Relaxed structures: Sc3InN4

Biaxial strain was applied to Sc3InN4 in the (111) plane. Positive strain is tensile. The atoms and the rest of the lattice relaxed, so that the only stress is the imposed one.

Sc3InN4 (P-43m), relaxed in PBE (VASP):
{"group": "P-43m", "cell": {"a": 4.93}, "sites": [["In", "1a", 0, 0, 0], ["N", "4e", 0.2576, 0.2576, 0.2576], ["Sc", "3c", 0, 0.5, 0.5]]}

Sc3InN4 (P-43m), -1% biaxial strain in the (111) plane, relaxed in PBE (VASP):
{"group": "R3m", "cell": {"a": 6.903, "c": 8.608}, "sites": [["In", "3a", 0, 0, 0.0011], ["N", "3a", 0, 0, 0.2561], ["N", "9b", 0.0102, 0.5051, 0.2467], ["Sc", "9b", 0.1667, 0.3333, 0.3342]]}

Sc3InN4 (P-43m), -0.5% biaxial strain in the (111) plane, relaxed in PBE (VASP):
{"group": "R3m", "cell": {"a": 6.938, "c": 8.574}, "sites": [["In", "3a", 0, 0, 0.0005], ["N", "3a", 0, 0, 0.2568], ["N", "9b", 0.0102, 0.5051, 0.2471], ["Sc", "9b", 0.1667, 0.3333, 0.3338]]}

Sc3InN4 (P-43m), +0.5% biaxial strain in the (111) plane, relaxed in PBE (VASP):
{"group": "R3m", "cell": {"a": 7.007, "c": 8.505}, "sites": [["In", "3a", 0, 0, 0.9995], ["N", "3a", 0, 0, 0.2583], ["N", "9b", 0.01, 0.505, 0.2479], ["Sc", "9b", 0, 0.5, 0.9995]]}

Sc3InN4 (P-43m), +1% biaxial strain in the (111) plane, relaxed in PBE (VASP):
{"group": "R3m", "cell": {"a": 7.042, "c": 8.47}, "sites": [["In", "3a", 0, 0, 0.999], ["N", "3a", 0, 0, 0.259], ["N", "9b", 0.0099, 0.505, 0.2482], ["Sc", "9b", 0, 0.5, 0.9991]]}

Sc3InN4 (P-43m), +1% biaxial strain in the (111) plane, other dimensions held, relaxed in PBE (VASP):
{"group": "R3m", "cell": {"a": 7.042, "c": 8.539}, "sites": [["In", "3a", 0, 0, 0.9995], ["N", "3a", 0, 0, 0.2585], ["N", "9b", 0.0102, 0.5051, 0.2478], ["Sc", "9b", 0, 0.5, 0.9995]]}
